Relaxed structures: LaTaN2O

In LaTaN2O, one N atom in 12 (6-fold site) was replaced by C, Si or Se. All runs used one cell of 30 atoms, in which the atoms and the lattice relaxed.

C substituting for N (6-fold site) in LaTaN2O (Fmmm), 1 in 12, spin-polarized, relaxed in PBEsol (VASP):
{"group": "F222", "cell": {"a": 7.975, "b": 8.285, "c": 23.617}, "sites": [["C", "4d", 0.25, 0.25, 0.75], ["La", "8f", 0, 0.2464, 0.5], ["La", "16k", 0.0013, 0.2473, 0.8346], ["N", "4c", 0.25, 0.25, 0.25], ["N", "8g", 0, 0, 0.1045], ["N", "8g", 0, 0, 0.2297], ["N", "8g", 0, 0, 0.4381], ["N", "8h", 0.25, 0.25, 0.0813], ["N", "8h", 0.25, 0.25, 0.584], ["O", "8e", 0.1846, 0, 0], ["O", "16k", 0.1851, 0.006, 0.3339], ["Ta", "8i", 0.25, 0.0037, 0.25], ["Ta", "16k", 0.2498, 0.0009, 0.4168]]}

Si substituting for N (6-fold site) in LaTaN2O (Fmmm), 1 in 12, relaxed in PBEsol (VASP):
{"group": "F222", "cell": {"a": 7.966, "b": 8.548, "c": 23.746}, "sites": [["La", "8f", 0, 0.2481, 0.5], ["La", "16k", 0.0045, 0.2424, 0.1582], ["N", "4c", 0.25, 0.25, 0.25], ["N", "8g", 0, 0, 0.1017], ["N", "8g", 0, 0, 0.23], ["N", "8g", 0, 0, 0.4381], ["N", "8h", 0.25, 0.25, 0.0775], ["N", "8h", 0.25, 0.25, 0.5856], ["O", "8e", 0.185, 0, 0], ["O", "16k", 0.1917, 0.0252, 0.3354], ["Si", "4d", 0.25, 0.25, 0.75], ["Ta", "8i", 0.25, 0.0262, 0.25], ["Ta", "16k", 0.2482, 0.0021, 0.4178]]}

Se substituting for N (6-fold site) in LaTaN2O (Fmmm), 1 in 12, relaxed in PBEsol (VASP):
{"group": "F222", "cell": {"a": 7.941, "b": 8.616, "c": 23.642}, "sites": [["La", "8f", 0, 0.2484, 0.5], ["La", "16k", 0.0057, 0.2398, 0.1586], ["N", "4c", 0.25, 0.25, 0.25], ["N", "8g", 0, 0, 0.1018], ["N", "8g", 0, 0, 0.2275], ["N", "8g", 0, 0, 0.4385], ["N", "8h", 0.25, 0.25, 0.0795], ["N", "8h", 0.25, 0.25, 0.5854], ["O", "8e", 0.1853, 0, 0], ["O", "16k", 0.1896, 0.02, 0.3344], ["Se", "4d", 0.25, 0.25, 0.75], ["Ta", "8i", 0.25, 0.0297, 0.25], ["Ta", "16k", 0.2475, 0.0009, 0.4176]]}
